Tetragonal Ta8BP3 from first principles

Ta8BP3 was modelled from Ta2B (I4/mcm) by replacing 75% of the B by P in an ordered pattern.

How was it computed?
r2SCAN: meta-GGA DFT (VASP), gave the structure
PBEsol: plane-wave DFT (VASP), relaxed for itself
PET-MAD-S 1.6: machine-learned potential, relaxed for itself

Computing times, on virtual CPUs of a shared Intel Xeon server
Method | k-points | One run
r2SCAN (VASP) | 7×6×6 | not given
r2SCAN (GPAW) | 7×6×6 | 3.6 min on 8 CPUs
PBEsol (VASP) | 7×6×6 | not given
SCAN+rVV10 (VASP) | 7×6×6 | not given
PET-MAD-S 1.6 | n/a | under 1 s on 1 CPU
One run is the wall time to compute the 12-atom cell from scratch, at fixed geometry with those k-points, plus any analysis of its bands, orbitals and charges, which differs between methods.

The formation energy's elemental references include orthorhombic P. The density of states is a broadened average over interpolated bands, and can be 20% or more from the value at the Fermi level itself.

Where are the atoms?
The crystal is tetragonal, P422 (No. 89), with a = 5.937 Å, c = 5.108 Å. Its sites are P 1b (0, 0, 1/2), 1c (1/2, 1/2, 0), 1a (0, 0, 0); B 1d (1/2, 1/2, 1/2); Ta 8p (0.337, 0.172, 0.255).

What is known of its stability?
At 0 K, PET-MAD-S 1.6 finds no imaginary vibration in a supercell of 24 atoms. Its r2SCAN energy of mixing from Ta2B and Ta2P in the I4/mcm structure is −24 meV/atom.

What does the calculation predict?
Property | Method and value
Formation energy (eV/atom) | r2SCAN gives −0.650, PBEsol gives −0.673, PET-MAD-S 1.6 gives −0.683
Volume per atom (Å³) | r2SCAN gives 15.00, PBEsol gives 14.78, PET-MAD-S 1.6 gives 14.80
Bulk modulus (GPa) | PET-MAD-S 1.6 gives 219
Density of states within 0.4 eV of E_F (states/eV per atom) | r2SCAN gives 0.49, PBEsol gives 0.54

It has no band gap in r2SCAN, and the states at the Fermi level are mainly Ta d.